Relaxed structures: La2FeIr4Ge3

One point defect at a time was put into La2FeIr4Ge3: Ir-on-La antisite; Ge-on-Ir antisite (site 2 of 3); Ar interstitial. The perfect cell has 30 atoms. Its lattice was held, and the atoms relaxed.

La2FeIr4Ge3 (P-4m2), spin-polarized, not the ground state, relaxed in r2SCAN:
{"group": "P-4m2", "cell": {"a": 4.231, "c": 10.328}, "sites": [["Fe", "1a", 0, 0, 0], ["Ge", "1b", 0.5, 0.5, 0], ["Ge", "2g", 0, 0.5, 0.3716], ["Ir", "1c", 0.5, 0.5, 0.5], ["Ir", "1d", 0, 0, 0.5], ["Ir", "2g", 0, 0.5, 0.1309], ["La", "2g", 0, 0.5, 0.7549]]}

A neutral Ir-on-La antisite in La2FeIr4Ge3 (P-4m2), 30-atom cell, spin-polarized, not the ground state, relaxed in r2SCAN:
30
Lattice="4.2311 4.2311 0 -8.4622 4.2311 0 0 0 10.3276" pbc="T T T"
Fe -0.022 0.107 0.018
Fe 0.022 4.124 0.018
Fe -4.231 4.231 0.025
Ge -2.116 6.347 0.066
Ir -2.06 4.143 1.356
Ir 2.116 4.231 1.361
Ir -6.402 4.319 1.356
La 0.015 6.335 2.522
La -4.246 6.358 2.522
Ir 0 2.116 3.096
Ge -2.076 4.207 3.793
Ge 2.116 4.231 3.779
Ge -6.386 4.255 3.793
Ir -0.007 0.04 5.108
Ir -2.077 2.115 5.103
Ir 2.077 2.116 5.103
Ir -4.231 4.231 5.123
Ir 0.007 4.191 5.108
Ir -2.116 6.347 5.133
Ge 0 2.116 6.475
Ge 0.031 6.314 6.467
Ge -4.262 6.38 6.467
La -6.341 4.24 7.743
La -2.121 4.222 7.743
La 2.116 4.231 7.725
Ir 0 2.116 8.905
Ir -0.015 6.289 9.021
Ir -4.216 6.405 9.021
Ge -2.07 2.072 10.317
Ge 2.07 2.159 10.317

A neutral Ir-on-La antisite in La2FeIr4Ge3 (P-4m2), 30-atom cell, spin-polarized, not the ground state, relaxed in PBEsol:
30
Lattice="4.1929 4.1929 0 -8.3858 4.1929 0 0 0 10.2529" pbc="T T T"
Fe -0.034 0.075 0.008
Ge -2.033 2.054 0.001
Ge 2.033 2.139 0.001
Fe 0.034 4.118 0.008
Fe -4.193 4.193 0.027
Ge -2.096 6.289 0.053
Ir -2.029 4.118 1.326
Ir 2.096 4.193 1.345
Ir -6.356 4.267 1.326
La -4.17 2.09 2.492
La -4.216 6.296 2.492
Ir 0 2.096 3.033
Ge -6.322 4.21 3.748
Ge -2.064 4.176 3.748
Ge 2.096 4.193 3.742
Ir -0.004 0.036 5.07
Ir -2.061 2.099 5.068
Ir 2.061 2.093 5.068
Ir -4.193 4.193 5.093
Ir 0.004 4.157 5.07
Ir -2.096 6.289 5.1
Ge 0 2.096 6.441
Ge -4.222 6.318 6.443
Ge 0.029 6.261 6.443
La -6.291 4.197 7.709
La -2.095 4.189 7.709
La 2.096 4.193 7.677
Ir 0 2.096 8.851
Ir 0.006 6.246 8.97
Ir -4.199 6.333 8.97

A neutral Ge-on-Ir antisite (site 2 of 3) in La2FeIr4Ge3 (P-4m2), 30-atom cell, spin-polarized, not the ground state, relaxed in r2SCAN:
{"group": "C222", "cell": {"a": 5.984, "b": 17.951, "c": 10.328}, "sites": [["Fe", "2a", 0, 0, 0], ["Fe", "4g", 0, 0.3342, 0], ["Ge", "2b", 0, 0.5, 0], ["Ge", "2d", 0, 0, 0.5], ["Ge", "4g", 0, 0.1657, 0], ["Ge", "4k", 0.25, 0.25, 0.3679], ["Ge", "8l", 0.2451, 0.413, 0.6314], ["Ir", "2c", 0, 0.5, 0.5], ["Ir", "4h", 0, 0.1705, 0.5], ["Ir", "4h", 0, 0.3335, 0.5], ["Ir", "4k", 0.25, 0.25, 0.1277], ["Ir", "8l", 0.2497, 0.0826, 0.8697], ["La", "4k", 0.25, 0.25, 0.7584], ["La", "8l", 0.248, 0.0832, 0.246]]}

A neutral Ge-on-Ir antisite (site 2 of 3) in La2FeIr4Ge3 (P-4m2), 30-atom cell, spin-polarized, not the ground state, relaxed in PBEsol:
{"group": "C222", "cell": {"a": 5.93, "b": 17.789, "c": 10.253}, "sites": [["Fe", "2a", 0, 0, 0], ["Fe", "4g", 0, 0.3346, 0], ["Ge", "2b", 0, 0.5, 0], ["Ge", "2d", 0, 0, 0.5], ["Ge", "4g", 0, 0.1656, 0], ["Ge", "4k", 0.25, 0.25, 0.3658], ["Ge", "8l", 0.2449, 0.4129, 0.6328], ["Ir", "2c", 0, 0.5, 0.5], ["Ir", "4h", 0, 0.1702, 0.5], ["Ir", "4h", 0, 0.3332, 0.5], ["Ir", "4k", 0.25, 0.25, 0.1261], ["Ir", "8l", 0.2489, 0.0822, 0.8709], ["La", "4k", 0.25, 0.25, 0.7599], ["La", "8l", 0.2483, 0.0832, 0.2453]]}

A neutral Ar interstitial in La2FeIr4Ge3 (P-4m2), 30-atom cell, spin-polarized, not the ground state, relaxed in r2SCAN:
31
Lattice="4.2311 4.2311 0 -8.4622 4.2311 0 0 0 10.3276" pbc="T T T"
Ge -2.078 2.31 0.069
Fe -4.368 4.272 0.15
Fe 0.085 4.505 0.081
Ge -6.306 6.325 0.185
Fe -3.937 6.683 0.77
Ir -2.176 4.475 1.306
Ir 2.151 4.321 1.396
Ir -6.445 4.129 1.476
La -0.034 2.159 2.474
La -4.213 2.179 2.59
La -4.428 6.298 2.957
Ge -2.083 4.252 3.749
Ge 2.073 4.314 3.83
Ge -6.472 4.223 3.919
Ir -2.104 2.192 5.132
Ir -4.233 4.22 5.12
Ir -0.027 4.252 5.132
Ir 2.01 2.172 5.178
Ir -2.095 6.328 5.152
Ir -0.074 0.109 5.252
Ge -4.259 6.38 6.379
Ge -4.192 2.113 6.451
Ge -0.063 2.213 6.575
La -6.25 4.224 7.581
La 1.991 4.303 7.69
La -2.109 4.298 7.769
Ir -4.354 5.999 8.752
Ir -4.073 2.271 8.902
Ir 0.13 2.552 9.049
Ar -0.001 0.122 9.388
Ge -1.878 6.392 10.132

A neutral Ar interstitial in La2FeIr4Ge3 (P-4m2), 30-atom cell, spin-polarized, not the ground state, relaxed in PBEsol:
31
Lattice="4.1929 4.1929 0 -8.3858 4.1929 0 0 0 10.2529" pbc="T T T"
Ge -2.069 2.265 0.08
Fe -4.377 4.196 0.065
Fe 0.048 4.452 0.105
Ge -6.17 6.266 0.169
Fe -3.871 6.527 0.899
Ir -2.208 4.422 1.264
Ir -6.383 4.084 1.442
Ir 2.106 4.268 1.377
La -0.022 2.134 2.437
La -4.207 2.179 2.53
La -4.382 6.265 2.944
Ge -2.066 4.208 3.689
Ge 2.043 4.298 3.794
Ge -6.403 4.192 3.879
Ir -2.083 2.182 5.104
Ir 1.998 2.166 5.142
Ir -4.185 4.183 5.082
Ir -0.035 4.216 5.09
Ir -2.071 6.268 5.114
Ir -0.071 0.119 5.209
Ge -4.158 2.091 6.424
Ge -4.207 6.331 6.357
Ge -0.054 2.202 6.55
La -6.182 4.209 7.519
La 2.004 4.266 7.637
La -2.113 4.242 7.709
Ir -4.234 6.038 8.731
Ir -4.042 2.203 8.847
Ir 0.124 2.532 9.017
Ar 0.014 0.15 9.341
Ge -1.928 6.346 9.993
